Relaxed structures: SrHfTe6

Sheets with different numbers of (001) layers were taken from layered SrHfTe6, stacked as in the bulk. Indices refer to the conventional cell of the ordered crystal (Amm2). Each sheet stands free in vacuum, and its atoms and in-plane lattice relaxed.

SrHfTe6 (Amm2), relaxed in PBE+D3(BJ) (VASP):
{"group": "Amm2", "cell": {"a": 4.288, "b": 4.295, "c": 25.25}, "sites": [["Hf", "2a", 0, 0, 0.836], ["Sr", "2b", 0.5, 0, 0.1695], ["Te", "2a", 0, 0, 0.0615], ["Te", "2a", 0, 0, 0.4245], ["Te", "2a", 0, 0, 0.72], ["Te", "2b", 0.5, 0, 0.3001], ["Te", "2b", 0.5, 0, 0.5637], ["Te", "2b", 0.5, 0, 0.9246]]}

A sheet of SrHfTe6 (Amm2), 1 layer, relaxed in PBE+D3(BJ) (VASP):
8
Lattice="4.3085 0 0 0 4.309 0 0 0 22.1648" pbc="T T F"
Te 2.154 0 6.51
Te 0 2.154 6.51
Hf 0 0 8.727
Te 2.154 2.154 9.638
Te 0 0 11.657
Sr 2.154 2.154 12.925
Te 2.154 0 15.649
Te 0 2.154 15.65

A sheet of SrHfTe6 (Amm2), 2 layers, relaxed in PBE+D3(BJ) (VASP):
16
Lattice="4.3023 0 0 0 4.2964 0 0 0 34.7901" pbc="T T F"
Te 2.151 0 6.5
Te 0 2.148 6.499
Hf 0 0 8.728
Te 2.151 2.148 9.64
Te 0 0 11.652
Sr 2.151 2.148 12.933
Te 2.151 0 15.639
Te 0 2.148 15.617
Te 0 0 19.131
Te 2.151 2.148 19.128
Hf 2.151 0 21.36
Te 0 2.148 22.274
Te 2.151 0 24.292
Sr 0 2.148 25.561
Te 0 0 28.291
Te 2.151 2.148 28.289
